Relaxed structures: PbSnTe2

The outermost plane of Te on both faces of a (11-20) film of PbSnTe2 was replaced by S or Se. The film has 32 atoms in its cell. They relaxed, at the in-plane lattice that an earlier step gave it.

A (11-20) film of PbSnTe2, about 9 Å thick ({110} on the underlying cubic axes), relaxed in PBEsol:
32
Lattice="14.9494 0.0009 0 -1.3546 7.6743 0 0 0 19.7498" pbc="T T F"
Te 7.475 0 6.327
Te 3.282 1.917 6.403
Te 10.313 5.758 6.403
Te -0.677 3.837 6.466
Sn 12.951 0.967 6.802
Pb 8.875 2.884 6.763
Pb 4.72 4.791 6.763
Sn 0.644 6.708 6.802
Pb 5.412 0.944 8.372
Sn 1.332 2.864 8.41
Sn 12.263 4.812 8.41
Pb 8.182 6.731 8.372
Te 0 0 8.769
Te 10.959 1.932 8.771
Te 6.797 3.838 8.774
Te 2.636 5.743 8.771
Te 7.475 0 10.976
Te 3.314 1.906 10.979
Te -0.677 3.837 10.981
Te 10.281 5.769 10.979
Sn 12.94 0.975 11.339
Sn 0.655 6.701 11.339
Pb 8.86 2.894 11.378
Pb 4.735 4.781 11.378
Sn 1.321 2.871 12.948
Sn 12.274 4.805 12.948
Pb 5.397 0.954 12.987
Pb 8.198 6.721 12.987
Te 0 0 13.284
Te 10.991 1.921 13.347
Te 2.604 5.755 13.347
Te 6.797 3.838 13.423

A (11-20) film of PbSnTe2, about 9 Å thick ({110} on the underlying cubic axes), with S for the outermost Te, relaxed in PBEsol:
32
Lattice="14.9494 0.0009 0 -1.3546 7.6743 0 0 0 20.0944" pbc="T T F"
S 7.475 0 6.899
Sn 13.213 1.459 6.881
Pb 8.909 3.002 6.885
Pb 4.686 4.673 6.885
Sn 0.382 6.216 6.881
S 3.483 2.184 6.996
S 10.112 5.491 6.996
S -0.677 3.837 7.272
Pb 5.528 0.911 8.513
Pb 8.067 6.764 8.513
Sn 1.61 2.771 8.643
Sn 11.985 4.905 8.643
Te 0 0 8.782
Te 11.019 1.911 8.82
Te 2.575 5.764 8.82
Te 6.797 3.838 8.921
Te 7.475 0 11.174
Te 3.253 1.927 11.274
Te -0.677 3.837 11.312
Te 10.342 5.749 11.274
Sn 12.662 1.067 11.451
Sn 0.933 6.608 11.451
Pb 8.744 2.927 11.581
Pb 4.851 4.748 11.581
S 0 0 12.822
S 10.789 1.654 13.098
S 2.805 6.021 13.098
Pb 5.363 0.836 13.209
Sn 1.059 2.379 13.214
S 6.797 3.838 13.195
Sn 12.535 5.296 13.214
Pb 8.231 6.839 13.209

A (11-20) film of PbSnTe2, about 9 Å thick ({110} on the underlying cubic axes), with Se for the outermost Te, relaxed in PBEsol:
32
Lattice="14.9494 0.0009 0 -1.3546 7.6743 0 0 0 20.0944" pbc="T T F"
Se 3.202 1.876 6.849
Se 10.393 5.799 6.849
Se 7.475 0 6.851
Sn 12.877 0.767 6.913
Pb 8.784 2.692 6.92
Se -0.677 3.837 6.855
Pb 4.811 4.983 6.92
Sn 0.718 6.909 6.913
Pb 5.307 0.997 8.592
Sn 1.228 2.908 8.556
Sn 12.366 4.767 8.556
Pb 8.288 6.678 8.592
Te 0 0 8.888
Te 10.944 1.915 8.883
Te 6.797 3.838 8.91
Te 2.65 5.761 8.883
Te 7.475 0 11.185
Te 3.328 1.924 11.211
Te -0.677 3.837 11.206
Te 10.267 5.752 11.211
Sn 13.044 0.93 11.539
Pb 8.965 2.841 11.503
Pb 4.629 4.834 11.503
Sn 0.551 6.745 11.539
Se 0 0 13.239
Pb 5.488 1.146 13.174
Se 11.07 1.962 13.246
Sn 1.395 3.072 13.181
Se 6.797 3.838 13.244
Sn 12.2 4.604 13.181
Se 2.525 5.713 13.246
Pb 8.106 6.529 13.174
